Relaxed structures: InGa3AlN5

Biaxial strain was applied to InGa3AlN5 in the (0001) plane. Positive strain is tensile. Indices refer to the conventional cell of the ordered crystal (R3m). The atoms and the rest of the lattice relaxed, so that the only stress is the imposed one.

InGa3AlN5 (R3m), relaxed in HISS:
{"group": "R3m", "cell": {"a": 3.205, "c": 39.532}, "sites": [["Al", "3a", 0, 0, 0.7992], ["Ga", "3a", 0, 0, 0.0037], ["Ga", "3a", 0, 0, 0.1961], ["Ga", "3a", 0, 0, 0.4021], ["In", "3a", 0, 0, 0.6001], ["N", "3a", 0, 0, 0.0525], ["N", "3a", 0, 0, 0.2443], ["N", "3a", 0, 0, 0.4511], ["N", "3a", 0, 0, 0.6543], ["N", "3a", 0, 0, 0.8465]]}

InGa3AlN5 (R3m), -1.6% biaxial strain in the (0001) plane, relaxed in HSE06:
{"group": "R3m", "cell": {"a": 3.174, "c": 40.089}, "sites": [["Al", "3a", 0, 0, 0.2007], ["Ga", "3a", 0, 0, 0.5976], ["Ga", "3a", 0, 0, 0.8039], ["Ga", "3a", 0, 0, 0.996], ["In", "3a", 0, 0, 0.3995], ["N", "3a", 0, 0, 0.1539], ["N", "3a", 0, 0, 0.3457], ["N", "3a", 0, 0, 0.549], ["N", "3a", 0, 0, 0.7562], ["N", "3a", 0, 0, 0.9476]]}

InGa3AlN5 (R3m), -1.6% biaxial strain in the (0001) plane, relaxed in PBEsol:
{"group": "R3m", "cell": {"a": 3.175, "c": 40.146}, "sites": [["Al", "3a", 0, 0, 0.2008], ["Ga", "3a", 0, 0, 0.5976], ["Ga", "3a", 0, 0, 0.8039], ["Ga", "3a", 0, 0, 0.9959], ["In", "3a", 0, 0, 0.3993], ["N", "3a", 0, 0, 0.154], ["N", "3a", 0, 0, 0.3456], ["N", "3a", 0, 0, 0.549], ["N", "3a", 0, 0, 0.7563], ["N", "3a", 0, 0, 0.9475]]}

InGa3AlN5 (R3m), -1.6% biaxial strain in the (0001) plane, relaxed in r2SCAN:
{"group": "R3m", "cell": {"a": 3.175, "c": 40.159}, "sites": [["Al", "3a", 0, 0, 0.7992], ["Ga", "3a", 0, 0, 0.0042], ["Ga", "3a", 0, 0, 0.196], ["Ga", "3a", 0, 0, 0.4024], ["In", "3a", 0, 0, 0.6006], ["N", "3a", 0, 0, 0.0525], ["N", "3a", 0, 0, 0.2436], ["N", "3a", 0, 0, 0.451], ["N", "3a", 0, 0, 0.6545], ["N", "3a", 0, 0, 0.8459]]}

InGa3AlN5 (R3m), -1.6% biaxial strain in the (0001) plane, relaxed in HISS:
{"group": "R3m", "cell": {"a": 3.154, "c": 39.819}, "sites": [["Al", "3a", 0, 0, 0.2007], ["Ga", "3a", 0, 0, 0.5977], ["Ga", "3a", 0, 0, 0.8038], ["Ga", "3a", 0, 0, 0.996], ["In", "3a", 0, 0, 0.3995], ["N", "3a", 0, 0, 0.1538], ["N", "3a", 0, 0, 0.3458], ["N", "3a", 0, 0, 0.5491], ["N", "3a", 0, 0, 0.756], ["N", "3a", 0, 0, 0.9476]]}

InGa3AlN5 (R3m), -0.8% biaxial strain in the (0001) plane, relaxed in HSE06:
{"group": "R3m", "cell": {"a": 3.2, "c": 39.943}, "sites": [["Al", "3a", 0, 0, 0.2008], ["Ga", "3a", 0, 0, 0.5977], ["Ga", "3a", 0, 0, 0.804], ["Ga", "3a", 0, 0, 0.9961], ["In", "3a", 0, 0, 0.3997], ["N", "3a", 0, 0, 0.1538], ["N", "3a", 0, 0, 0.3456], ["N", "3a", 0, 0, 0.5489], ["N", "3a", 0, 0, 0.756], ["N", "3a", 0, 0, 0.9475]]}

InGa3AlN5 (R3m), -0.8% biaxial strain in the (0001) plane, relaxed in PBEsol:
{"group": "R3m", "cell": {"a": 3.201, "c": 39.993}, "sites": [["Al", "3a", 0, 0, 0.7991], ["Ga", "3a", 0, 0, 0.0039], ["Ga", "3a", 0, 0, 0.196], ["Ga", "3a", 0, 0, 0.4022], ["In", "3a", 0, 0, 0.6005], ["N", "3a", 0, 0, 0.0525], ["N", "3a", 0, 0, 0.2439], ["N", "3a", 0, 0, 0.4511], ["N", "3a", 0, 0, 0.6545], ["N", "3a", 0, 0, 0.8462]]}

InGa3AlN5 (R3m), -0.8% biaxial strain in the (0001) plane, relaxed in r2SCAN:
{"group": "R3m", "cell": {"a": 3.201, "c": 40.012}, "sites": [["Al", "3a", 0, 0, 0.7991], ["Ga", "3a", 0, 0, 0.004], ["Ga", "3a", 0, 0, 0.196], ["Ga", "3a", 0, 0, 0.4023], ["In", "3a", 0, 0, 0.6004], ["N", "3a", 0, 0, 0.0526], ["N", "3a", 0, 0, 0.2438], ["N", "3a", 0, 0, 0.4511], ["N", "3a", 0, 0, 0.6546], ["N", "3a", 0, 0, 0.8461]]}

InGa3AlN5 (R3m), -0.8% biaxial strain in the (0001) plane, relaxed in HISS:
{"group": "R3m", "cell": {"a": 3.18, "c": 39.674}, "sites": [["Al", "3a", 0, 0, 0.2007], ["Ga", "3a", 0, 0, 0.5978], ["Ga", "3a", 0, 0, 0.8039], ["Ga", "3a", 0, 0, 0.9961], ["In", "3a", 0, 0, 0.3997], ["N", "3a", 0, 0, 0.1536], ["N", "3a", 0, 0, 0.3457], ["N", "3a", 0, 0, 0.549], ["N", "3a", 0, 0, 0.7559], ["N", "3a", 0, 0, 0.9475]]}

InGa3AlN5 (R3m), +0.8% biaxial strain in the (0001) plane, relaxed in HSE06:
{"group": "R3m", "cell": {"a": 3.252, "c": 39.657}, "sites": [["Al", "3a", 0, 0, 0.2009], ["Ga", "3a", 0, 0, 0.598], ["Ga", "3a", 0, 0, 0.8041], ["Ga", "3a", 0, 0, 0.9964], ["In", "3a", 0, 0, 0.4001], ["N", "3a", 0, 0, 0.1535], ["N", "3a", 0, 0, 0.3455], ["N", "3a", 0, 0, 0.5487], ["N", "3a", 0, 0, 0.7556], ["N", "3a", 0, 0, 0.9473]]}

InGa3AlN5 (R3m), +0.8% biaxial strain in the (0001) plane, relaxed in PBEsol:
{"group": "R3m", "cell": {"a": 3.253, "c": 39.692}, "sites": [["Al", "3a", 0, 0, 0.799], ["Ga", "3a", 0, 0, 0.0036], ["Ga", "3a", 0, 0, 0.1959], ["Ga", "3a", 0, 0, 0.402], ["In", "3a", 0, 0, 0.6], ["N", "3a", 0, 0, 0.0527], ["N", "3a", 0, 0, 0.2442], ["N", "3a", 0, 0, 0.4513], ["N", "3a", 0, 0, 0.6546], ["N", "3a", 0, 0, 0.8465]]}

InGa3AlN5 (R3m), +0.8% biaxial strain in the (0001) plane, relaxed in r2SCAN:
{"group": "R3m", "cell": {"a": 3.253, "c": 39.724}, "sites": [["Al", "3a", 0, 0, 0.201], ["Ga", "3a", 0, 0, 0.5979], ["Ga", "3a", 0, 0, 0.8041], ["Ga", "3a", 0, 0, 0.9962], ["In", "3a", 0, 0, 0.4], ["N", "3a", 0, 0, 0.1536], ["N", "3a", 0, 0, 0.3453], ["N", "3a", 0, 0, 0.5487], ["N", "3a", 0, 0, 0.7559], ["N", "3a", 0, 0, 0.9472]]}

InGa3AlN5 (R3m), +0.8% biaxial strain in the (0001) plane, relaxed in HISS:
{"group": "R3m", "cell": {"a": 3.231, "c": 39.391}, "sites": [["Al", "3a", 0, 0, 0.2008], ["Ga", "3a", 0, 0, 0.598], ["Ga", "3a", 0, 0, 0.804], ["Ga", "3a", 0, 0, 0.9964], ["In", "3a", 0, 0, 0.4001], ["N", "3a", 0, 0, 0.1533], ["N", "3a", 0, 0, 0.3456], ["N", "3a", 0, 0, 0.5488], ["N", "3a", 0, 0, 0.7555], ["N", "3a", 0, 0, 0.9474]]}

InGa3AlN5 (R3m), +1.6% biaxial strain in the (0001) plane, relaxed in HSE06:
{"group": "R3m", "cell": {"a": 3.278, "c": 39.517}, "sites": [["Al", "3a", 0, 0, 0.2009], ["Ga", "3a", 0, 0, 0.5981], ["Ga", "3a", 0, 0, 0.8041], ["Ga", "3a", 0, 0, 0.9965], ["In", "3a", 0, 0, 0.4003], ["N", "3a", 0, 0, 0.1533], ["N", "3a", 0, 0, 0.3455], ["N", "3a", 0, 0, 0.5486], ["N", "3a", 0, 0, 0.7554], ["N", "3a", 0, 0, 0.9472]]}

InGa3AlN5 (R3m), +1.6% biaxial strain in the (0001) plane, relaxed in PBEsol:
{"group": "R3m", "cell": {"a": 3.279, "c": 39.546}, "sites": [["Al", "3a", 0, 0, 0.2011], ["Ga", "3a", 0, 0, 0.5981], ["Ga", "3a", 0, 0, 0.8041], ["Ga", "3a", 0, 0, 0.9965], ["In", "3a", 0, 0, 0.4002], ["N", "3a", 0, 0, 0.1533], ["N", "3a", 0, 0, 0.3453], ["N", "3a", 0, 0, 0.5486], ["N", "3a", 0, 0, 0.7556], ["N", "3a", 0, 0, 0.9472]]}

InGa3AlN5 (R3m), +1.6% biaxial strain in the (0001) plane, relaxed in r2SCAN:
{"group": "R3m", "cell": {"a": 3.279, "c": 39.583}, "sites": [["Al", "3a", 0, 0, 0.201], ["Ga", "3a", 0, 0, 0.598], ["Ga", "3a", 0, 0, 0.8042], ["Ga", "3a", 0, 0, 0.9964], ["In", "3a", 0, 0, 0.4002], ["N", "3a", 0, 0, 0.1535], ["N", "3a", 0, 0, 0.3452], ["N", "3a", 0, 0, 0.5486], ["N", "3a", 0, 0, 0.7557], ["N", "3a", 0, 0, 0.9472]]}

InGa3AlN5 (R3m), +1.6% biaxial strain in the (0001) plane, relaxed in HISS:
{"group": "R3m", "cell": {"a": 3.257, "c": 39.253}, "sites": [["Al", "3a", 0, 0, 0.7991], ["Ga", "3a", 0, 0, 0.0035], ["Ga", "3a", 0, 0, 0.196], ["Ga", "3a", 0, 0, 0.4018], ["In", "3a", 0, 0, 0.5997], ["N", "3a", 0, 0, 0.0527], ["N", "3a", 0, 0, 0.2447], ["N", "3a", 0, 0, 0.4513], ["N", "3a", 0, 0, 0.6544], ["N", "3a", 0, 0, 0.8468]]}

InGa3AlN5 (R3m), +1.6% biaxial strain in the (0001) plane, other dimensions held, relaxed in HSE06:
{"group": "R3m", "cell": {"a": 3.278, "c": 39.798}, "sites": [["Al", "3a", 0, 0, 0.2009], ["Ga", "3a", 0, 0, 0.598], ["Ga", "3a", 0, 0, 0.804], ["Ga", "3a", 0, 0, 0.9964], ["In", "3a", 0, 0, 0.4003], ["N", "3a", 0, 0, 0.1534], ["N", "3a", 0, 0, 0.3456], ["N", "3a", 0, 0, 0.5487], ["N", "3a", 0, 0, 0.7555], ["N", "3a", 0, 0, 0.9473]]}

InGa3AlN5 (R3m), +1.6% biaxial strain in the (0001) plane, other dimensions held, relaxed in PBEsol:
{"group": "R3m", "cell": {"a": 3.279, "c": 39.841}, "sites": [["Al", "3a", 0, 0, 0.201], ["Ga", "3a", 0, 0, 0.598], ["Ga", "3a", 0, 0, 0.804], ["Ga", "3a", 0, 0, 0.9964], ["In", "3a", 0, 0, 0.4001], ["N", "3a", 0, 0, 0.1534], ["N", "3a", 0, 0, 0.3454], ["N", "3a", 0, 0, 0.5487], ["N", "3a", 0, 0, 0.7556], ["N", "3a", 0, 0, 0.9473]]}

InGa3AlN5 (R3m), +1.6% biaxial strain in the (0001) plane, other dimensions held, relaxed in r2SCAN:
{"group": "R3m", "cell": {"a": 3.279, "c": 39.867}, "sites": [["Al", "3a", 0, 0, 0.2009], ["Ga", "3a", 0, 0, 0.598], ["Ga", "3a", 0, 0, 0.8041], ["Ga", "3a", 0, 0, 0.9963], ["In", "3a", 0, 0, 0.4001], ["N", "3a", 0, 0, 0.1535], ["N", "3a", 0, 0, 0.3453], ["N", "3a", 0, 0, 0.5487], ["N", "3a", 0, 0, 0.7558], ["N", "3a", 0, 0, 0.9472]]}

InGa3AlN5 (R3m), +1.6% biaxial strain in the (0001) plane, other dimensions held, relaxed in HISS:
{"group": "R3m", "cell": {"a": 3.257, "c": 39.532}, "sites": [["Al", "3a", 0, 0, 0.7992], ["Ga", "3a", 0, 0, 0.0035], ["Ga", "3a", 0, 0, 0.1961], ["Ga", "3a", 0, 0, 0.4019], ["In", "3a", 0, 0, 0.5997], ["N", "3a", 0, 0, 0.0526], ["N", "3a", 0, 0, 0.2446], ["N", "3a", 0, 0, 0.4512], ["N", "3a", 0, 0, 0.6544], ["N", "3a", 0, 0, 0.8467]]}
